Orthorhombic CBrN from first principles

CBrN was modelled from CHN (Imm2) by replacing H by Br.

The geometry is from HSE06+D3 (VASP, 520 eV cutoff) under symmetry constraints. Single-point runs followed with RPA@r2SCAN (VASP). Values from r2SCAN+D3(BJ) (our DFT code) follow a separate relaxation.

Computing times, on virtual CPUs of a shared AMD EPYC server
Method | k-points | One run
HSE06+D3 (VASP) | 4×4×4 | not given
r2SCAN+D3(BJ) (our DFT code) | 7×7×7 | 34 s on 1 CPU
GLLB-SC (GPAW) | 7×7×7 | not given
HSE03 (VASP) | 4×4×4 | not given
RPA@r2SCAN (VASP) | n/a | not given
HSE06+BSE (VASP) | 8×8×8 | not given
One run is the wall time to compute the 3-atom cell from scratch, at fixed geometry with those k-points, plus any analysis of its bands, orbitals and charges, which differs between methods. Semilocal runs correct the energies, forces and stresses of HSE06+D3 (VASP) and HSE03 (VASP) for a coarse k-mesh, and a single run's time leaves them out. The time of a method with +BSE in its name includes its semilocal bands and screening, but not the run whose gap it borrows. The RPA's time for a cell covers about twenty starts of its program, on the primitive cell and several k-meshes, which count as one run.

The cell's proportions changed by 38% as it relaxed. A machine-learned potential finds that this structure, once disturbed, distorts and gains at least 6 meV per atom. The formation energy's elemental references include the Br2 molecule and diamond-cubic C. The RPA's numerical error is about 5 meV per atom in a crystal with a clear gap and 15 in one without, or at times three times that, so it doesn't resolve smaller differences. HSE06+D3 (VASP): In tests on layered crystals, this functional mostly had a layer's own lattice within 1%, but put the layers 2 to 3% too far apart. The HSE06+D3 k-mesh is coarse, which can put its gap about 0.05 eV off.

{"space_group": "Imm2 (No. 44)", "abc_angstrom": [4.122, 6.564, 5.704], "angles": [90, 90, 90], "sites": [["Br", "2a", 0, 0, 0.2663], ["C", "2a", 0, 0, 0.9544], ["N", "2a", 0, 0, 0.7517]]}

Property | HSE06+D3 | r2SCAN+D3(BJ) | RPA@r2SCAN
Band gap (eV) | 6.36 | 5.26 | n/a
Formation energy (eV/atom) | n/a | 0.404 | 0.462
Volume per atom (Å³) | 25.72 | 24.12 | n/a
Harmonic-mean electron mass (m_e) | 0.736 | 0.760 | n/a

In HSE06+D3 the gap is indirect; the valence edge is mainly Br p and N p. LDA in the program Quantum ESPRESSO disagrees on the volume per atom, giving 21.46 Å³. Local-orbital LDA in the program CP2K disagrees on the volume per atom, giving 21.96 Å³. Excitons were added by the Bethe-Salpeter equation (HSE06+BSE, in VASP), on PBEsol bands moved rigidly to the gap of HSE06+D3. In tests, such excitons' binding energies lay up to 35% above those of published calculations. The ions are held still. In a polar crystal their screening weakens the real binding, at times severalfold if it is well under 1 eV. The equation's k-mesh and limited bands can put its refractive index 5% off, or 10% near the absorption edge. HSE06's gap is often 1 to 3 eV too narrow in a wide-gap crystal, and about 1 eV in a thin film, which puts the excitons too low by as much, and an index up to 15% too high. In HSE06+BSE, the lowest direct exciton's binding energy is 2.79 eV, the lowest bright exciton's energy is 5.47 eV and the mean refractive index at 589 nm is 1.76. The binding energy counts from the smallest direct gap, and that exciton is dark or weak. The cohesive energies that follow leave out zero-point motion and spin-orbit coupling. Auxiliary-field quantum Monte Carlo (AFQMC, in our DFT code with VASP) gives a cohesive energy of 4.09 ± 0.05 eV/atom at the HSE06+D3 geometry, while PBEsol gives 4.55, r2SCAN gives 4.04, Hartree-Fock gives 2.16 and the RPA on Hartree-Fock's orbitals gives 3.63.

At 0 K, rVV10 in our DFT code finds almost no stiffness against one strain. In r2SCAN+D3(BJ) it is unstable against its elements.